Relaxed structures: Hf2TiS2Se4

In Hf2TiS2Se4, a fraction x of the Hf atoms was replaced by Zr. Every composition used one cell of 18 atoms with 4 of these sites, and the atoms and the lattice relaxed.

Hf2TiS2Se4 (P-1), relaxed in r2SCAN+D3(BJ):
{"group": "P-1", "cell": {"a": 3.647, "b": 6.05, "c": 9.651, "alpha": 89.84, "beta": 79.11, "gamma": 90.0}, "sites": [["Hf", "2i", 0.3325, 0.0028, 0.3348], ["S", "2i", 0.2218, 0.763, 0.5564], ["Se", "2i", 0.1083, 0.257, 0.7834], ["Se", "2i", 0.4476, 0.2503, 0.1048], ["Ti", "1a", 0, 0, 0]]}

Hf2TiS2Se4 (P-1), relaxed in rVV10:
{"group": "P-1", "cell": {"a": 3.689, "b": 6.049, "c": 9.764, "alpha": 89.82, "beta": 79.12, "gamma": 90.0}, "sites": [["Hf", "2i", 0.3325, 0.0035, 0.3349], ["S", "2i", 0.2218, 0.7598, 0.5565], ["Se", "2i", 0.1084, 0.2618, 0.7832], ["Se", "2i", 0.4476, 0.2551, 0.1048], ["Ti", "1a", 0, 0, 0]]}

Hf3ZrTi2S4Se8 (P1), relaxed in rVV10 (doubtful: the cells may differ in a second way, such as a distortion that only some of them made, so their differences needn't come from the stated change):
18
Lattice="-3.6913 6.0554 -0.0054 -3.6937 -6.0569 0.0042 1.8477 -0.0374 9.609" pbc="T T T"
Ti -7.302 -0.001 -0.002
Se -5.569 -1.562 0.997
Se -1.87 -1.551 1.012
Se -3.703 -4.48 2.076
Se -3.681 1.578 2.078
Zr -5.544 -0.036 3.204
Hf -1.857 -0.035 3.226
S -3.685 -1.475 4.273
S -3.715 4.581 4.27
S -1.854 1.433 5.347
S -1.858 -4.62 5.371
Hf -3.703 -0.002 6.389
Hf -0.004 -0.005 6.382
Se -1.846 -1.609 7.533
Se -1.844 4.446 7.519
Se -3.714 1.513 8.6
Se -0.025 1.514 8.599
Ti -1.753 -0.039 9.598

HfZrTiS2Se4 (P-1), relaxed in rVV10:
{"group": "P-1", "cell": {"a": 7.084, "b": 7.087, "c": 9.791, "alpha": 95.56, "beta": 95.81, "gamma": 117.03}, "sites": [["Hf", "2i", 0.0831, 0.0868, 0.3366], ["S", "2i", 0.237, 0.479, 0.4425], ["S", "2i", 0.2571, 0.0158, 0.5549], ["Se", "2i", 0.0644, 0.3262, 0.7852], ["Se", "2i", 0.1016, 0.8468, 0.8954], ["Se", "2i", 0.3981, 0.6544, 0.1032], ["Se", "2i", 0.4343, 0.1716, 0.217], ["Ti", "2i", 0.249, 0.2461, 0.9972], ["Zr", "2i", 0.4206, 0.4157, 0.6671]]}

HfZr3Ti2S4Se8 (P1), relaxed in rVV10 (doubtful: the cells may differ in a second way, such as a distortion that only some of them made, so their differences needn't come from the stated change):
18
Lattice="-3.7025 6.0439 -0.0027 -3.7051 -6.0455 0.0015 1.8535 -0.0331 9.6345" pbc="T T T"
Ti -7.33 -0.015 0.008
Se -5.583 -1.559 0.998
Se -1.876 -1.552 0.996
Se -3.702 -4.468 2.069
Se -3.702 1.581 2.076
Zr -5.561 -0.04 3.219
Zr -1.864 -0.036 3.225
S -3.71 -1.481 4.275
S -3.711 4.566 4.295
S -1.878 -4.601 5.371
S -1.844 1.443 5.368
Zr -3.714 0.004 6.416
Hf -0.006 0.002 6.394
Se -1.841 -1.607 7.559
Se -1.859 4.437 7.551
Se -3.726 1.519 8.64
Se -0.021 1.515 8.623
Ti -1.763 -0.02 9.616

Zr2TiS2Se4 (started in C2/m), relaxed in rVV10:
{"group": "P-1", "cell": {"a": 3.711, "b": 6.031, "c": 9.818, "alpha": 89.89, "beta": 79.12, "gamma": 89.99}, "sites": [["S", "2i", 0.222, 0.7569, 0.556], ["Se", "2i", 0.1074, 0.2628, 0.7851], ["Se", "2i", 0.4485, 0.2559, 0.103], ["Ti", "1a", 0, 0, 0], ["Zr", "2i", 0.3327, 0.005, 0.3346]]}
